Relaxed structures: Pt2BiSe3

In Pt2BiSe3, one Bi atom in 4 was replaced by In, Sn or Pb. All runs used one cell of 24 atoms, in which the atoms and the lattice relaxed.

Pt2BiSe3 (R-3m), relaxed in HSE06+D3(BJ):
{"group": "R-3m", "cell": {"a": 7.323, "c": 16.688}, "sites": [["Bi", "6c", 0, 0, 0.2219], ["Pt", "3a", 0, 0, 0], ["Pt", "9e", 0, 0.5, 0], ["Se", "18h", 0.0031, 0.5015, 0.2559]]}

In substituting for Bi in Pt2BiSe3 (R-3m), 1 in 4, relaxed in r2SCAN+D3(BJ):
{"group": "R3m", "cell": {"a": 7.401, "c": 34.345}, "sites": [["Bi", "3a", 0, 0, 0.1167], ["Bi", "3a", 0, 0, 0.3854], ["Bi", "3a", 0, 0, 0.6106], ["In", "3a", 0, 0, 0.8924], ["Pt", "3a", 0, 0, 0.0004], ["Pt", "3a", 0, 0, 0.4994], ["Pt", "9b", 0.0068, 0.5034, 0.5004], ["Pt", "9b", 0.168, 0.3361, 0.3325], ["Se", "9b", 0.001, 0.5005, 0.8713], ["Se", "9b", 0.0046, 0.5023, 0.3708], ["Se", "9b", 0.1667, 0.3334, 0.9617], ["Se", "9b", 0.1682, 0.3365, 0.4617]]}

In substituting for Bi in Pt2BiSe3 (R-3m), 1 in 4, relaxed in rVV10:
{"group": "R3m", "cell": {"a": 7.576, "c": 34.921}, "sites": [["Bi", "3a", 0, 0, 0.1149], ["Bi", "3a", 0, 0, 0.3868], ["Bi", "3a", 0, 0, 0.6112], ["In", "3a", 0, 0, 0.8911], ["Pt", "3a", 0, 0, 0.0003], ["Pt", "3a", 0, 0, 0.4993], ["Pt", "9b", 0.0033, 0.5017, 0.4998], ["Pt", "9b", 0.1672, 0.3345, 0.333], ["Se", "9b", 0.0013, 0.5007, 0.8712], ["Se", "9b", 0.0041, 0.502, 0.3712], ["Se", "9b", 0.1674, 0.3348, 0.962], ["Se", "9b", 0.1685, 0.337, 0.4616]]}

In substituting for Bi in Pt2BiSe3 (R-3m), 1 in 4, relaxed in HSE06+D3(BJ):
{"group": "R3m", "cell": {"a": 7.273, "c": 33.553}, "sites": [["Bi", "3a", 0, 0, 0.3914], ["Bi", "3a", 0, 0, 0.613], ["Bi", "3a", 0, 0, 0.8846], ["In", "3a", 0, 0, 0.1057], ["Pt", "3a", 0, 0, 0.501], ["Pt", "3a", 0, 0, 0.9991], ["Pt", "9b", 0.0043, 0.5021, 0.0006], ["Pt", "9b", 0.1721, 0.3441, 0.833], ["Se", "9b", 0.0025, 0.5012, 0.8733], ["Se", "9b", 0.1668, 0.3337, 0.7057], ["Se", "9b", 0.1675, 0.3351, 0.4614], ["Se", "9b", 0.1689, 0.3379, 0.9609]]}

Sn substituting for Bi in Pt2BiSe3 (R-3m), 1 in 4, relaxed in r2SCAN+D3(BJ):
{"group": "R3m", "cell": {"a": 7.426, "c": 34.178}, "sites": [["Bi", "3a", 0, 0, 0.387], ["Bi", "3a", 0, 0, 0.6124], ["Bi", "3a", 0, 0, 0.8886], ["Pt", "3a", 0, 0, 0.0001], ["Pt", "3a", 0, 0, 0.4998], ["Pt", "9b", 0.0018, 0.5009, 0.4993], ["Pt", "9b", 0.1677, 0.3354, 0.3336], ["Se", "9b", 0.0008, 0.5004, 0.3715], ["Se", "9b", 0.0045, 0.5022, 0.8705], ["Se", "9b", 0.1673, 0.3345, 0.4615], ["Se", "9b", 0.1685, 0.3371, 0.9625], ["Sn", "3a", 0, 0, 0.1151]]}

Sn substituting for Bi in Pt2BiSe3 (R-3m), 1 in 4, relaxed in rVV10:
{"group": "R3m", "cell": {"a": 7.589, "c": 34.758}, "sites": [["Bi", "3a", 0, 0, 0.3874], ["Bi", "3a", 0, 0, 0.6117], ["Bi", "3a", 0, 0, 0.889], ["Pt", "3a", 0, 0, 0.0002], ["Pt", "3a", 0, 0, 0.4998], ["Pt", "9b", 0.0015, 0.5007, 0.4994], ["Pt", "9b", 0.1679, 0.3359, 0.3335], ["Se", "9b", 0.0013, 0.5007, 0.3718], ["Se", "9b", 0.0045, 0.5022, 0.8709], ["Se", "9b", 0.1673, 0.3346, 0.4613], ["Se", "9b", 0.1684, 0.3368, 0.9622], ["Sn", "3a", 0, 0, 0.1144]]}

Sn substituting for Bi in Pt2BiSe3 (R-3m), 1 in 4, relaxed in HSE06+D3(BJ):
{"group": "R3m", "cell": {"a": 7.295, "c": 33.335}, "sites": [["Bi", "3a", 0, 0, 0.1101], ["Bi", "3a", 0, 0, 0.3894], ["Bi", "3a", 0, 0, 0.6111], ["Pt", "3a", 0, 0, 0.0002], ["Pt", "3a", 0, 0, 0.4999], ["Pt", "9b", 0.0007, 0.5003, 0.5007], ["Pt", "9b", 0.0021, 0.5011, 0.9996], ["Se", "9b", 0.0008, 0.5004, 0.6271], ["Se", "9b", 0.001, 0.5005, 0.8728], ["Se", "9b", 0.0043, 0.5022, 0.3722], ["Se", "9b", 0.1691, 0.3381, 0.4613], ["Sn", "3a", 0, 0, 0.8886]]}

Pb substituting for Bi in Pt2BiSe3 (R-3m), 1 in 4, relaxed in r2SCAN+D3(BJ):
{"group": "R3m", "cell": {"a": 7.426, "c": 34.363}, "sites": [["Bi", "3a", 0, 0, 0.1116], ["Bi", "3a", 0, 0, 0.3872], ["Bi", "3a", 0, 0, 0.6127], ["Pb", "3a", 0, 0, 0.8898], ["Pt", "3a", 0, 0, 0.0003], ["Pt", "3a", 0, 0, 0.4996], ["Pt", "9b", 0.1667, 0.3334, 0.3333], ["Pt", "9b", 0.168, 0.336, 0.8328], ["Se", "9b", 0.0018, 0.5009, 0.8709], ["Se", "9b", 0.0038, 0.5019, 0.371], ["Se", "9b", 0.1678, 0.3356, 0.9626], ["Se", "9b", 0.1689, 0.3378, 0.4623]]}

Pb substituting for Bi in Pt2BiSe3 (R-3m), 1 in 4, relaxed in rVV10:
{"group": "R3m", "cell": {"a": 7.591, "c": 34.931}, "sites": [["Bi", "3a", 0, 0, 0.1112], ["Bi", "3a", 0, 0, 0.3879], ["Bi", "3a", 0, 0, 0.6123], ["Pb", "3a", 0, 0, 0.89], ["Pt", "3a", 0, 0, 0.0002], ["Pt", "3a", 0, 0, 0.4997], ["Pt", "9b", 0.0002, 0.5001, 0], ["Pt", "9b", 0.1681, 0.3362, 0.8327], ["Se", "9b", 0.0019, 0.5009, 0.8711], ["Se", "9b", 0.0036, 0.5018, 0.3713], ["Se", "9b", 0.168, 0.3361, 0.9623], ["Se", "9b", 0.1688, 0.3376, 0.4621]]}

Pb substituting for Bi in Pt2BiSe3 (R-3m), 1 in 4, relaxed in HSE06+D3(BJ):
{"group": "R3m", "cell": {"a": 7.3, "c": 33.569}, "sites": [["Bi", "3a", 0, 0, 0.3891], ["Bi", "3a", 0, 0, 0.6109], ["Bi", "3a", 0, 0, 0.8905], ["Pb", "3a", 0, 0, 0.1085], ["Pt", "3a", 0, 0, 0.5006], ["Pt", "3a", 0, 0, 0.9993], ["Pt", "9b", 0.0001, 0.5001, 0.9999], ["Pt", "9b", 0.0022, 0.5011, 0.5006], ["Se", "9b", 0.0015, 0.5007, 0.3717], ["Se", "9b", 0.0045, 0.5022, 0.8724], ["Se", "9b", 0.1674, 0.3348, 0.4615], ["Se", "9b", 0.1689, 0.3378, 0.9609]]}
